Relaxed structures: TaB

The outermost plane of Ta on both faces of a (001) film of TaB was replaced by Nb, Mo or W. The film has 10 atoms in its cell. They relaxed, at the in-plane lattice that an earlier step gave it.

A (001) film of TaB, about 8 Å thick, relaxed in PBEsol (Quantum ESPRESSO):
10
Lattice="3.2656 0 0 -1.6328 4.3268 0 0 0 19.2961" pbc="T T F"
Ta 0 1.199 6.583
B 0 3.885 6.601
Ta 1.633 3.049 8.032
B 1.633 0.538 8.097
Ta 0 1.235 9.648
B 0 3.795 9.648
B 1.633 0.538 11.199
Ta 1.633 3.049 11.264
Ta 0 1.199 12.713
B 0 3.885 12.695

A (001) film of TaB, about 8 Å thick, with Nb for the outermost Ta, relaxed in PBEsol (Quantum ESPRESSO):
10
Lattice="3.2656 0 0 -1.6328 4.3268 0 0 0 19.1356" pbc="T T F"
Nb 0 1.194 6.482
B 0 3.885 6.54
B 1.633 0.541 8.013
Ta 1.633 3.05 7.954
Ta 0 1.235 9.568
B 0 3.799 9.568
B 1.633 0.541 11.122
Ta 1.633 3.05 11.182
B 0 3.885 12.596
Nb 0 1.194 12.654

A (001) film of TaB, about 8 Å thick, with Mo for the outermost Ta, relaxed in PBEsol (Quantum ESPRESSO):
10
Lattice="3.2656 0 0 -1.6328 4.3268 0 0 0 19.1356" pbc="T T F"
B 0 3.926 6.531
Mo 0 1.174 6.591
Ta 1.633 3.049 7.948
B 1.633 0.519 8.027
Ta 0 1.239 9.568
B 0 3.799 9.568
B 1.633 0.519 11.108
Ta 1.633 3.049 11.187
Mo 0 1.174 12.545
B 0 3.926 12.605

A (001) film of TaB, about 8 Å thick, with W for the outermost Ta, relaxed in PBEsol (Quantum ESPRESSO):
10
Lattice="3.2656 0 0 -1.6328 4.3268 0 0 0 19.1356" pbc="T T F"
B 0 3.928 6.508
W 0 1.189 6.617
Ta 1.633 3.046 7.949
B 1.633 0.506 8.034
Ta 0 1.237 9.568
B 0 3.799 9.568
B 1.633 0.506 11.102
Ta 1.633 3.046 11.187
W 0 1.189 12.518
B 0 3.928 12.627
